Relaxed structures: Cs2KBr3

In Cs2KBr3, every Br atom was replaced by Cl or I. Each began in the structure of Cs2KBr3, and the atoms and the lattice relaxed within its symmetry.

Cs2KBr3 (P-3m1), relaxed in PBEsol (VASP):
{"group": "P-3m1", "cell": {"a": 4.924, "c": 12.172}, "sites": [["Br", "1b", 0, 0, 0.5], ["Br", "2d", "1/3", "2/3", 0.8553], ["Cs", "2d", "1/3", "2/3", 0.3224], ["K", "1a", 0, 0, 0]]}

Cs2KBr3 (P-3m1), relaxed in r2SCAN (VASP):
{"group": "P-3m1", "cell": {"a": 4.98, "c": 12.385}, "sites": [["Br", "1b", 0, 0, 0.5], ["Br", "2d", "1/3", "2/3", 0.8572], ["Cs", "2d", "1/3", "2/3", 0.3215], ["K", "1a", 0, 0, 0]]}

Cs2KBr3 (P-3m1), relaxed in MS0 (VASP):
{"group": "P-3m1", "cell": {"a": 5.006, "c": 12.398}, "sites": [["Br", "1b", 0, 0, 0.5], ["Br", "2d", "1/3", "2/3", 0.8567], ["Cs", "2d", "1/3", "2/3", 0.3217], ["K", "1a", 0, 0, 0]]}

Cs2KBr3 (P-3m1), relaxed in LDA (SIESTA):
{"group": "P-3m1", "cell": {"a": 4.798, "c": 11.87}, "sites": [["Br", "1b", 0, 0, 0.5], ["Br", "2d", "1/3", "2/3", 0.8581], ["Cs", "2d", "1/3", "2/3", 0.3212], ["K", "1a", 0, 0, 0]]}

Cs2KCl3 (P-3m1), relaxed in PBEsol (VASP):
{"group": "P-3m1", "cell": {"a": 4.707, "c": 11.661}, "sites": [["Cl", "1b", 0, 0, 0.5], ["Cl", "2d", "1/3", "2/3", 0.8559], ["Cs", "2d", "1/3", "2/3", 0.3222], ["K", "1a", 0, 0, 0]]}

Cs2KCl3 (P-3m1), relaxed in r2SCAN (VASP):
{"group": "P-3m1", "cell": {"a": 4.751, "c": 11.855}, "sites": [["Cl", "1b", 0, 0, 0.5], ["Cl", "2d", "1/3", "2/3", 0.8583], ["Cs", "2d", "1/3", "2/3", 0.3209], ["K", "1a", 0, 0, 0]]}

Cs2KCl3 (P-3m1), relaxed in MS0 (VASP):
{"group": "P-3m1", "cell": {"a": 4.777, "c": 11.856}, "sites": [["Cl", "1b", 0, 0, 0.5], ["Cl", "2d", "1/3", "2/3", 0.8576], ["Cs", "2d", "1/3", "2/3", 0.3213], ["K", "1a", 0, 0, 0]]}

Cs2KCl3 (P-3m1), relaxed in LDA (SIESTA):
{"group": "P-3m1", "cell": {"a": 4.596, "c": 11.373}, "sites": [["Cl", "1b", 0, 0, 0.5], ["Cl", "2d", "1/3", "2/3", 0.8586], ["Cs", "2d", "1/3", "2/3", 0.3209], ["K", "1a", 0, 0, 0]]}

Cs2KI3 (P-3m1), relaxed in PBEsol (VASP):
{"group": "P-3m1", "cell": {"a": 5.243, "c": 12.941}, "sites": [["Cs", "2d", "1/3", "2/3", 0.323], ["I", "1b", 0, 0, 0.5], ["I", "2d", "1/3", "2/3", 0.8544], ["K", "1a", 0, 0, 0]]}

Cs2KI3 (P-3m1), relaxed in r2SCAN (VASP):
{"group": "P-3m1", "cell": {"a": 5.32, "c": 13.202}, "sites": [["Cs", "2d", "1/3", "2/3", 0.3223], ["I", "1b", 0, 0, 0.5], ["I", "2d", "1/3", "2/3", 0.8557], ["K", "1a", 0, 0, 0]]}

Cs2KI3 (P-3m1), relaxed in MS0 (VASP):
{"group": "P-3m1", "cell": {"a": 5.348, "c": 13.232}, "sites": [["Cs", "2d", "1/3", "2/3", 0.3225], ["I", "1b", 0, 0, 0.5], ["I", "2d", "1/3", "2/3", 0.8553], ["K", "1a", 0, 0, 0]]}

Cs2KI3 (P-3m1), relaxed in LDA (SIESTA):
{"group": "P-3m1", "cell": {"a": 5.097, "c": 12.658}, "sites": [["Cs", "2d", "1/3", "2/3", 0.3217], ["I", "1b", 0, 0, 0.5], ["I", "2d", "1/3", "2/3", 0.857], ["K", "1a", 0, 0, 0]]}

Cs2KCl3 (P-3m1), held on the lattice of Cs2KBr3, relaxed in HSE06 (VASP):
{"group": "P-3m1", "cell": {"a": 5.022, "c": 12.406}, "sites": [["Cl", "1b", 0, 0, 0.5], ["Cl", "2d", "1/3", "2/3", 0.8517], ["Cs", "2d", "1/3", "2/3", 0.3241], ["K", "1a", 0, 0, 0]]}

Cs2KCl3 (P-3m1), held on the lattice of Cs2KBr3, relaxed in PBEsol (VASP):
{"group": "P-3m1", "cell": {"a": 4.924, "c": 12.171}, "sites": [["Cl", "1b", 0, 0, 0.5], ["Cl", "2d", "1/3", "2/3", 0.8513], ["Cs", "2d", "1/3", "2/3", 0.3243], ["K", "1a", 0, 0, 0]]}

Cs2KCl3 (P-3m1), held on the lattice of Cs2KBr3, relaxed in r2SCAN (VASP):
{"group": "P-3m1", "cell": {"a": 4.979, "c": 12.387}, "sites": [["Cl", "1b", 0, 0, 0.5], ["Cl", "2d", "1/3", "2/3", 0.8541], ["Cs", "2d", "1/3", "2/3", 0.323], ["K", "1a", 0, 0, 0]]}

Cs2KCl3 (P-3m1), held on the lattice of Cs2KBr3, relaxed in MS0 (VASP):
{"group": "P-3m1", "cell": {"a": 5.006, "c": 12.398}, "sites": [["Cl", "1b", 0, 0, 0.5], ["Cl", "2d", "1/3", "2/3", 0.8539], ["Cs", "2d", "1/3", "2/3", 0.323], ["K", "1a", 0, 0, 0]]}

Cs2KCl3 (P-3m1), held on the lattice of Cs2KBr3, relaxed in LDA (SIESTA):
{"group": "P-3m1", "cell": {"a": 4.798, "c": 11.87}, "sites": [["Cl", "1b", 0, 0, 0.5], ["Cl", "2d", "1/3", "2/3", 0.8537], ["Cs", "2d", "1/3", "2/3", 0.3233], ["K", "1a", 0, 0, 0]]}
